Relaxed structures: InGa3Se2S2

One point defect at a time was put into InGa3Se2S2: In-on-Ga antisite (next to 1 In and 3 S); Se vacancy (next to 3 In); S-on-Se antisite (next to 3 In). The perfect cell has 32 atoms. Its lattice was held, and the atoms relaxed.

InGa3Se2S2 (P3m1), relaxed in PBE+D3(BJ) (GPAW):
{"group": "P3m1", "cell": {"a": 3.747, "c": 15.946}, "sites": [["Ga", "1b", "1/3", "2/3", 0.8394], ["Ga", "1c", "2/3", "1/3", 0.1743], ["Ga", "1c", "2/3", "1/3", 0.328], ["In", "1b", "1/3", "2/3", 0.6758], ["S", "1b", "1/3", "2/3", 0.3926], ["S", "1c", "2/3", "1/3", 0.9046], ["Se", "1b", "1/3", "2/3", 0.0994], ["Se", "1c", "2/3", "1/3", 0.5858]]}

A neutral In-on-Ga antisite (next to 1 In and 3 S) in InGa3Se2S2 (P3m1), 32-atom cell, relaxed in PBE+D3(BJ) (GPAW):
{"group": "P3m1", "cell": {"a": 7.493, "c": 15.946}, "sites": [["Ga", "1c", "2/3", "1/3", 0.6718], ["Ga", "1c", "2/3", "1/3", 0.8251], ["Ga", "3d", 0.0047, 0.5023, 0.1593], ["Ga", "3d", 0.1666, 0.3332, 0.6718], ["Ga", "3d", 0.1666, 0.3333, 0.8255], ["In", "1a", 0, 0, 0.1639], ["In", "1a", 0, 0, 0.3359], ["In", "3d", 0.0032, 0.5016, 0.3234], ["S", "1a", 0, 0, 0.6071], ["S", "1c", "2/3", "1/3", 0.0971], ["S", "3d", 0.1731, 0.3462, 0.0905], ["S", "3d", 0.5001, 0.0002, 0.6074], ["Se", "1a", 0, 0, 0.9005], ["Se", "1c", "2/3", "1/3", 0.4112], ["Se", "3d", 0.1709, 0.3418, 0.4179], ["Se", "3d", 0.5002, 0.0004, 0.9001]]}

A neutral Se vacancy (next to 3 In) in InGa3Se2S2 (P3m1), 32-atom cell, relaxed in PBE+D3(BJ) (GPAW):
{"group": "P3m1", "cell": {"a": 7.493, "c": 15.946}, "sites": [["Ga", "1a", 0, 0, 0.671], ["Ga", "1a", 0, 0, 0.8248], ["Ga", "1b", "1/3", "2/3", 0.1614], ["Ga", "3d", 0.3285, 0.1642, 0.1633], ["Ga", "3d", 0.5, 0.0001, 0.6697], ["Ga", "3d", 0.5002, 0.0005, 0.8238], ["In", "1b", "1/3", "2/3", 0.3245], ["In", "3d", 0.2933, 0.1466, 0.3293], ["S", "1a", 0, 0, 0.0935], ["S", "1b", "1/3", "2/3", 0.6055], ["S", "3d", 0.3317, 0.1659, 0.6049], ["S", "3d", 0.5005, 0.001, 0.0985], ["Se", "1b", "1/3", "2/3", 0.8987], ["Se", "3d", 0.3339, 0.167, 0.8992], ["Se", "3d", 0.5016, 0.0032, 0.4132]]}

A neutral S-on-Se antisite (next to 3 In) in InGa3Se2S2 (P3m1), 32-atom cell, relaxed in PBE+D3(BJ) (GPAW):
{"group": "P3m1", "cell": {"a": 7.493, "c": 15.946}, "sites": [["Ga", "1a", 0, 0, 0.6713], ["Ga", "1a", 0, 0, 0.8251], ["Ga", "1b", "1/3", "2/3", 0.1609], ["Ga", "3d", 0.3333, 0.1667, 0.1617], ["Ga", "3d", 0.5002, 0.0003, 0.8254], ["Ga", "3d", 0.5003, 0.0005, 0.6716], ["In", "1b", "1/3", "2/3", 0.3246], ["In", "3d", 0.3323, 0.1661, 0.3257], ["S", "1a", 0, 0, 0.0965], ["S", "1a", 0, 0, 0.4041], ["S", "1b", "1/3", "2/3", 0.6075], ["S", "3d", 0.3332, 0.1666, 0.6067], ["S", "3d", 0.5002, 0.0003, 0.0963], ["Se", "1b", "1/3", "2/3", 0.9002], ["Se", "3d", 0.0008, 0.5004, 0.4154], ["Se", "3d", 0.3331, 0.1666, 0.9004]]}
